Relaxed structures: Cu2ZnGeSe4

Biaxial strain was applied to Cu2ZnGeSe4 in the (110) plane. Positive strain is tensile. The atoms and the rest of the lattice relaxed, so that the only stress is the imposed one.

Cu2ZnGeSe4 (I-42m), relaxed in PBE0-1/3:
{"group": "I-42m", "cell": {"a": 5.579, "c": 11.289}, "sites": [["Cu", "4d", 0, 0.5, 0.25], ["Ge", "2b", 0, 0, 0.5], ["Se", "8i", 0.2416, 0.2416, 0.6259], ["Zn", "2a", 0, 0, 0]]}

Cu2ZnGeSe4 (I-42m), +0.75% biaxial strain in the (110) plane, relaxed in r2SCAN:
{"group": "Fmm2", "cell": {"a": 7.845, "b": 7.949, "c": 11.274}, "sites": [["Cu", "8b", 0.25, 0.25, 0.251], ["Ge", "4a", 0, 0, 0.5003], ["Se", "8c", 0, 0.2447, 0.6283], ["Se", "8d", 0.2451, 0, 0.3705], ["Zn", "4a", 0, 0, 0.0003]]}

Cu2ZnGeSe4 (I-42m), +0.75% biaxial strain in the (110) plane, relaxed in PBEsol:
{"group": "Fmm2", "cell": {"a": 7.81, "b": 7.919, "c": 11.167}, "sites": [["Cu", "8b", 0.25, 0.25, 0.2489], ["Ge", "4a", 0, 0, 0.4997], ["Se", "8c", 0, 0.2466, 0.3699], ["Se", "8d", 0.247, 0, 0.6315], ["Zn", "4a", 0, 0, 0.9995]]}

Cu2ZnGeSe4 (I-42m), +0.75% biaxial strain in the (110) plane, relaxed in PBE0-1/3:
{"group": "Fmm2", "cell": {"a": 7.848, "b": 7.949, "c": 11.373}, "sites": [["Cu", "8b", 0.25, 0.25, 0.249], ["Ge", "4a", 0, 0, 0.4998], ["Se", "8c", 0, 0.2411, 0.3751], ["Se", "8d", 0.2418, 0, 0.6262], ["Zn", "4a", 0, 0, 0.9997]]}

Cu2ZnGeSe4 (I-42m), +0.75% biaxial strain in the (110) plane, relaxed in HSE06:
{"group": "Fmm2", "cell": {"a": 7.877, "b": 7.978, "c": 11.371}, "sites": [["Cu", "8b", 0.25, 0.25, 0.251], ["Ge", "4a", 0, 0, 0.5002], ["Se", "8c", 0, 0.2418, 0.626], ["Se", "8d", 0.2425, 0, 0.3728], ["Zn", "4a", 0, 0, 0.0003]]}

Cu2ZnGeSe4 (I-42m), +1.5% biaxial strain in the (110) plane, relaxed in r2SCAN:
{"group": "Fmm2", "cell": {"a": 7.803, "b": 8.008, "c": 11.358}, "sites": [["Cu", "8b", 0.25, 0.25, 0.2482], ["Ge", "4a", 0, 0, 0.4995], ["Se", "8c", 0, 0.2445, 0.3725], ["Se", "8d", 0.2453, 0, 0.6299], ["Zn", "4a", 0, 0, 0.9994]]}

Cu2ZnGeSe4 (I-42m), +1.5% biaxial strain in the (110) plane, relaxed in PBEsol:
{"group": "Fmm2", "cell": {"a": 7.762, "b": 7.978, "c": 11.25}, "sites": [["Cu", "8b", 0.25, 0.25, 0.252], ["Ge", "4a", 0, 0, 0.5005], ["Se", "8c", 0, 0.2464, 0.6293], ["Se", "8d", 0.2471, 0, 0.368], ["Zn", "4a", 0, 0, 0.0008]]}

Cu2ZnGeSe4 (I-42m), +1.5% biaxial strain in the (110) plane, relaxed in PBE0-1/3:
{"group": "Fmm2", "cell": {"a": 7.809, "b": 8.008, "c": 11.458}, "sites": [["Cu", "8b", 0.25, 0.25, 0.2519], ["Ge", "4a", 0, 0, 0.5004], ["Se", "8c", 0, 0.2405, 0.624], ["Se", "8d", 0.2419, 0, 0.3736], ["Zn", "4a", 0, 0, 0.0006]]}

Cu2ZnGeSe4 (I-42m), +1.5% biaxial strain in the (110) plane, relaxed in HSE06:
{"group": "Fmm2", "cell": {"a": 7.836, "b": 8.037, "c": 11.456}, "sites": [["Cu", "8b", 0.25, 0.25, 0.2519], ["Ge", "4a", 0, 0, 0.5004], ["Se", "8c", 0, 0.2413, 0.6251], ["Se", "8d", 0.2426, 0, 0.3725], ["Zn", "4a", 0, 0, 0.0005]]}

Cu2ZnGeSe4 (I-42m), +2.25% biaxial strain in the (110) plane, relaxed in r2SCAN:
{"group": "Fmm2", "cell": {"a": 7.763, "b": 8.067, "c": 11.442}, "sites": [["Cu", "8b", 0.25, 0.25, 0.2526], ["Ge", "4a", 0, 0, 0.5007], ["Se", "8c", 0, 0.2442, 0.6268], ["Se", "8d", 0.2454, 0, 0.3697], ["Zn", "4a", 0, 0, 0.0009]]}

Cu2ZnGeSe4 (I-42m), +2.25% biaxial strain in the (110) plane, relaxed in PBEsol:
{"group": "Fmm2", "cell": {"a": 7.719, "b": 8.036, "c": 11.333}, "sites": [["Cu", "8b", 0.25, 0.25, 0.2529], ["Ge", "4a", 0, 0, 0.5007], ["Se", "8c", 0, 0.2461, 0.6286], ["Se", "8d", 0.2472, 0, 0.3676], ["Zn", "4a", 0, 0, 0.0011]]}

Cu2ZnGeSe4 (I-42m), +2.25% biaxial strain in the (110) plane, relaxed in PBE0-1/3:
{"group": "Fmm2", "cell": {"a": 7.771, "b": 8.067, "c": 11.543}, "sites": [["Cu", "8b", 0.25, 0.25, 0.2473], ["Ge", "4a", 0, 0, 0.4994], ["Se", "8c", 0, 0.24, 0.3768], ["Se", "8d", 0.242, 0, 0.6265], ["Zn", "4a", 0, 0, 0.9992]]}

Cu2ZnGeSe4 (I-42m), +2.25% biaxial strain in the (110) plane, relaxed in HSE06:
{"group": "Fmm2", "cell": {"a": 7.797, "b": 8.097, "c": 11.54}, "sites": [["Cu", "8b", 0.25, 0.25, 0.2528], ["Ge", "4a", 0, 0, 0.5006], ["Se", "8c", 0, 0.2406, 0.6242], ["Se", "8d", 0.2425, 0, 0.3724], ["Zn", "4a", 0, 0, 0.0006]]}

Cu2ZnGeSe4 (I-42m), +2.25% biaxial strain in the (110) plane, other dimensions held, relaxed in r2SCAN:
{"group": "Fmm2", "cell": {"a": 7.889, "b": 8.067, "c": 11.442}, "sites": [["Cu", "8b", 0.25, 0.25, 0.2515], ["Ge", "4a", 0, 0, 0.5005], ["Se", "8c", 0, 0.2442, 0.6276], ["Se", "8d", 0.2448, 0, 0.3705], ["Zn", "4a", 0, 0, 0.0004]]}

Cu2ZnGeSe4 (I-42m), +2.25% biaxial strain in the (110) plane, other dimensions held, relaxed in PBEsol:
{"group": "Fmm2", "cell": {"a": 7.86, "b": 8.036, "c": 11.333}, "sites": [["Cu", "8b", 0.25, 0.25, 0.2515], ["Ge", "4a", 0, 0, 0.5005], ["Se", "8c", 0, 0.246, 0.6296], ["Se", "8d", 0.2466, 0, 0.3684], ["Zn", "4a", 0, 0, 0.0005]]}

Cu2ZnGeSe4 (I-42m), +2.25% biaxial strain in the (110) plane, other dimensions held, relaxed in PBE0-1/3:
{"group": "Fmm2", "cell": {"a": 7.89, "b": 8.067, "c": 11.543}, "sites": [["Cu", "8b", 0.25, 0.25, 0.2484], ["Ge", "4a", 0, 0, 0.4996], ["Se", "8c", 0, 0.2399, 0.3763], ["Se", "8d", 0.2411, 0, 0.6257], ["Zn", "4a", 0, 0, 0.9997]]}

Cu2ZnGeSe4 (I-42m), +2.25% biaxial strain in the (110) plane, other dimensions held, relaxed in HSE06:
{"group": "Fmm2", "cell": {"a": 7.919, "b": 8.097, "c": 11.54}, "sites": [["Cu", "8b", 0.25, 0.25, 0.2517], ["Ge", "4a", 0, 0, 0.5004], ["Se", "8c", 0, 0.2405, 0.6248], ["Se", "8d", 0.2416, 0, 0.3732], ["Zn", "4a", 0, 0, 0.0002]]}
